Crystal record: In3Ga3Sb4As2 (P3m1)

This crystal was built from In3Ga3P4As2 (P3m1; itself made from InP by substitution) by replacing P by Sb.

r2SCAN: meta-GGA DFT (our DFT code), gave the structure
PBEsol: plane-wave DFT (our DFT code), relaxed for itself

Computing times, on virtual CPUs of a shared AMD EPYC server
Method | k-points | One run
r2SCAN (our DFT code) | 7×7×1 | 45 s on 1 CPU
PBEsol (our DFT code) | 7×7×1 | 42 s on 1 CPU
r2SCAN-L (VASP) | 7×7×1 | not given
SCAN (VASP) | 7×7×1 | not given
r2SCAN0 (VASP) | 4×4×1 | not given
HSE06 (VASP) | 4×4×1 | not given
One run is the wall time to compute the 12-atom cell from scratch, at fixed geometry with those k-points, plus any analysis of its bands, orbitals and charges, which differs between methods. Semilocal runs correct the energies, forces and stresses of HSE06 (VASP) for a coarse k-mesh, and a single run's time leaves them out.

For the thermal conductivity, force constants were fitted to randomly displaced supercells, with k-meshes of their own, for the phonons' Boltzmann equation with three-phonon, four-phonon and isotope scattering. The crystal is perfect, ordered and at its 0 K volume, and conduction and scattering by electrons are left out. With r2SCAN or PBEsol, half of about 90 measured crystals came within a fifth and nine in ten within a factor of 2, not counting the softest and most anharmonic, for which no value is given. Where a gap was too narrow for Born charges, long-range dipole forces are left out, which in tests changed a value by up to about 10%. A random alloy can conduct several times less than an ordered one, and tens of times less if its masses differ widely. A learned potential lacks long-range dipole forces, and is typically 10 to 25% from DFT.

{"space_group": "P3m1 (No. 156)", "abc_angstrom": [4.368, 4.368, 21.694], "angles": [90, 90, 120], "sites": [["Sb", "1b", 0.3333, 0.6667, 0.6291], ["Sb", "1a", 0, 0, 0.4473], ["Sb", "1b", 0.3333, 0.6667, 0.9559], ["Sb", "1a", 0, 0, 0.793], ["Ga", "1a", 0, 0, 0.3243], ["Ga", "1b", 0.3333, 0.6667, 0.8336], ["Ga", "1a", 0, 0, 0.6698], ["As", "1b", 0.3333, 0.6667, 0.2922], ["As", "1a", 0, 0, 0.1291], ["In", "1b", 0.3333, 0.6667, 0.1694], ["In", "1a", 0, 0, 0.0077], ["In", "1b", 0.3333, 0.6667, 0.4986]]}

Formation energy (eV/atom): r2SCAN gives −0.231, PBEsol gives −0.088
Volume per atom (Å³): r2SCAN gives 29.87, PBEsol gives 29.48
Mean lattice thermal conductivity at 300 K (W/(m K)): r2SCAN gives 9.5, PBEsol gives 7.1
Bulk modulus (GPa): PBEsol gives 50

It has no band gap in r2SCAN. It has none in HSE06 either. r2SCAN0 typically makes a semiconductor's gap 0.7 eV too wide. The hybrid r2SCAN0 in the program VASP disagrees on the band gap, giving 0.49 eV.

At 0 K, r2SCAN finds no imaginary vibration at the zone centre.